Relaxed structures: LiSnTeSe

The amount of Br in LiSnTeSe was varied, by putting it in place of one Se atom in cells of 28 and 16 atoms. In each cell the atoms and the lattice relaxed.

Br substituting for Se in LiSnTeSe (R3m), 14.3% Br, relaxed in PBE (GPAW):
{"group": "R3", "cell": {"a": 10.991, "c": 20.659}, "sites": [["Br", "3a", 0, 0, 0.7318], ["Li", "3a", 0, 0, 0.0113], ["Li", "9b", 0.0533, 0.8088, 0.6782], ["Li", "9b", 0.1421, 0.4308, 0.011], ["Se", "9b", 0.039, 0.8029, 0.4092], ["Se", "9b", 0.1446, 0.4345, 0.7436], ["Sn", "3a", 0, 0, 0.4933], ["Sn", "9b", 0.0427, 0.8069, 0.1595], ["Sn", "9b", 0.1331, 0.4149, 0.5003], ["Te", "3a", 0, 0, 0.2489], ["Te", "9b", 0.0489, 0.8092, 0.9182], ["Te", "9b", 0.148, 0.4251, 0.2515]]}

Br substituting for Se in LiSnTeSe (R3m), 25% Br, relaxed in PBE (GPAW):
{"group": "R3m", "cell": {"a": 8.347, "c": 20.799}, "sites": [["Br", "3a", 0, 0, 0.7329], ["Li", "3a", 0, 0, 0.0104], ["Li", "9b", 0.1667, 0.3334, 0.3462], ["Se", "9b", 0.1699, 0.3398, 0.0759], ["Sn", "3a", 0, 0, 0.4917], ["Sn", "9b", 0.1738, 0.3476, 0.8322], ["Te", "3a", 0, 0, 0.2545], ["Te", "9b", 0.0033, 0.5016, 0.2492]]}
